NbHfTi2O8 (C2/m)

NbHfTi2O8 was built from NbTi3O8 (C2/m; itself made from TiO2 by substitution) by replacing 33.3% of the Ti by Hf in an ordered pattern.

How was it computed?
PBE: plane-wave DFT (VASP), gave the structure
MACE-MPA-0: machine-learned potential, relaxed for itself

Computing times, on virtual CPUs of a shared server
Method | k-points | One run
PBE (VASP) | 7×7×7 | 2.9 min on 8 CPUs
SCAN (VASP) | 7×7×7 | 4.2 min on 16 CPUs
MACE-MPA-0 | n/a | under 1 s on 1 CPU
One run is the wall time to compute the 12-atom cell from scratch, at fixed geometry with those k-points, plus any analysis of its bands, orbitals and charges, which differs between methods.

PBE often misses the gap of magnetic compounds like this one. The spins were started parallel, and another order may lie lower.

What does the calculation predict?
Property | PBE | MACE-MPA-0
Formation energy (eV/atom) | −3.035 | −3.161
Spin moment per atom (μB) | 0.07 | n/a
Volume per atom (Å³) | 11.55 | 11.68
Bulk modulus (GPa) | n/a | 185

It has no band gap in PBE, and the states at the Fermi level are mainly Ti d and Nb d.

What is known of its stability?
At 0 K, MACE-MPA-0 finds it unstable, with imaginary vibration at the zone centre (down to 124i cm⁻¹).

Where are the atoms?
data_NbHfTi2O8
_symmetry_space_group_name_H-M 'C2/m'
_symmetry_Int_Tables_number 12
_cell_length_a 9.494
_cell_length_b 6.163
_cell_length_c 4.74
_cell_angle_alpha 90
_cell_angle_beta 90.34
_cell_angle_gamma 90
loop_
_atom_site_label
_atom_site_fract_x
_atom_site_fract_y
_atom_site_fract_z
O1 0.0991 0.2411 0.2999
O2 0.3459 0 0.1845
O3 0.1546 0 0.8005
Hf1 0 0.5 0.5
Ti1 0.25 0.25 0
Nb1 0 0 0.5